Relaxed structures: Zn2STe

A uniaxial stress strained Zn2STe along [1-100]. Positive strain is tensile. Indices refer to the conventional cell of the ordered crystal (P3m1). The atoms and the rest of the lattice relaxed, so that the only stress is the imposed one.

Zn2STe (P3m1), -0.75% uniaxial strain along [1-100], relaxed in PBEsol (Quantum ESPRESSO):
{"group": "Cm", "cell": {"a": 6.946, "b": 4.052, "c": 19.887, "beta": 90.01}, "sites": [["S", "2a", 0.167, 0.5, 0.5526], ["S", "2a", 0.3318, 0, 0.7019], ["S", "2a", 0.3333, 0, 0.0357], ["Te", "2a", 0.0034, 0, 0.3877], ["Te", "2a", 0.1682, 0.5, 0.2047], ["Te", "2a", 0.4967, 0.5, 0.8709], ["Zn", "2a", 0.0011, 0, 0.5198], ["Zn", "2a", 0.166, 0.5, 0.6695], ["Zn", "2a", 0.1684, 0.5, 0.335], ["Zn", "2a", 0.3316, 0, 0.8177], ["Zn", "2a", 0.3332, 0, 0.1515], ["Zn", "2a", 0.4991, 0.5, 0.003]]}

Zn2STe (P3m1), -1.5% uniaxial strain along [1-100], relaxed in PBEsol (Quantum ESPRESSO):
{"group": "Cm", "cell": {"a": 6.893, "b": 4.065, "c": 19.913, "beta": 90.01}, "sites": [["S", "2a", 0.1675, 0.5, 0.5526], ["S", "2a", 0.3299, 0, 0.702], ["S", "2a", 0.3332, 0, 0.0357], ["Te", "2a", 0.0077, 0, 0.3878], ["Te", "2a", 0.1701, 0.5, 0.2048], ["Te", "2a", 0.4925, 0.5, 0.871], ["Zn", "2a", 0.0025, 0, 0.5198], ["Zn", "2a", 0.1651, 0.5, 0.6694], ["Zn", "2a", 0.1709, 0.5, 0.3348], ["Zn", "2a", 0.3291, 0, 0.8176], ["Zn", "2a", 0.3334, 0, 0.1514], ["Zn", "2a", 0.4982, 0.5, 0.003]]}

Zn2STe (P3m1), -2.25% uniaxial strain along [1-100], relaxed in PBEsol (Quantum ESPRESSO):
{"group": "Cm", "cell": {"a": 6.841, "b": 4.078, "c": 19.938, "beta": 90.02}, "sites": [["S", "2a", 0.1678, 0.5, 0.5527], ["S", "2a", 0.3281, 0, 0.7021], ["S", "2a", 0.3332, 0, 0.0358], ["Te", "2a", 0.0117, 0, 0.388], ["Te", "2a", 0.172, 0.5, 0.2049], ["Te", "2a", 0.4885, 0.5, 0.8712], ["Zn", "2a", 0.0038, 0, 0.5197], ["Zn", "2a", 0.1643, 0.5, 0.6693], ["Zn", "2a", 0.1731, 0.5, 0.3347], ["Zn", "2a", 0.3269, 0, 0.8174], ["Zn", "2a", 0.3334, 0, 0.1513], ["Zn", "2a", 0.4971, 0.5, 0.0029]]}

Zn2STe (P3m1), -2.25% uniaxial strain along [1-100], other dimensions held, relaxed in PBEsol (Quantum ESPRESSO):
{"group": "Cm", "cell": {"a": 6.841, "b": 4.04, "c": 19.862, "beta": 90.0}, "sites": [["S", "2a", 0.1675, 0.5, 0.4473], ["S", "2a", 0.3295, 0, 0.2981], ["S", "2a", 0.3334, 0, 0.9644], ["Te", "2a", 0.0085, 0, 0.6118], ["Te", "2a", 0.1705, 0.5, 0.795], ["Te", "2a", 0.4916, 0.5, 0.1287], ["Zn", "2a", 0.0028, 0, 0.4801], ["Zn", "2a", 0.165, 0.5, 0.3306], ["Zn", "2a", 0.1714, 0.5, 0.6653], ["Zn", "2a", 0.3286, 0, 0.1827], ["Zn", "2a", 0.3334, 0, 0.8489], ["Zn", "2a", 0.498, 0.5, 0.9971]]}
